Crystal record: BaZrPb2S7 (Imma)

This crystal was derived from BaHfGe2O7 (Imma; itself made from La2Sn2O7 by substitution) by replacing Hf by Zr, then replacing Ge by Pb, then replacing O by S.

How was it computed?
The geometry is from PBEsol (VASP, 520 eV cutoff) under symmetry constraints.

Computing times, on virtual CPUs of a shared server
Method | k-points | One run
PBEsol (VASP) | 5×5×5 | 3.2 min on 16 CPUs
One run is the wall time to compute the 22-atom cell from scratch, at fixed geometry with those k-points, plus any analysis of its bands, orbitals and charges, which differs between methods.

A machine-learned potential finds that this structure, once disturbed, distorts and gains at least 208 meV per atom. The density of states is a broadened average over interpolated bands, and can be 20% or more from the value at the Fermi level itself. The formation energy's elemental references include the S8 molecule.

Where are the atoms?
The crystal is orthorhombic, Imma (No. 74), with a = 9.181 Å, b = 9.235 Å, c = 13.150 Å. Its sites are S 4e (0, 3/4, 0.0861), 4e (0, 1/4, 0.1559), 4e (0, 1/4, 0.5876), 16j (0.249, 0.046, 0.1078); Pb 4b (0, 0, 1/2), 4c (1/4, 1/4, 1/4); Ba 4d (1/4, 1/4, 3/4); Zr 4a (0, 0, 0).

What does the calculation predict?
Property | PBEsol
Formation energy (eV/atom) | −0.693
Volume per atom (Å³) | 25.34
Density of states within 0.4 eV of E_F (states/eV per atom) | 0.33

It has no band gap in PBEsol, and the states at the Fermi level are mainly S p. The machine-learned potential SevenNet-l3i5 has no result, as it relaxes the crystal to another structure.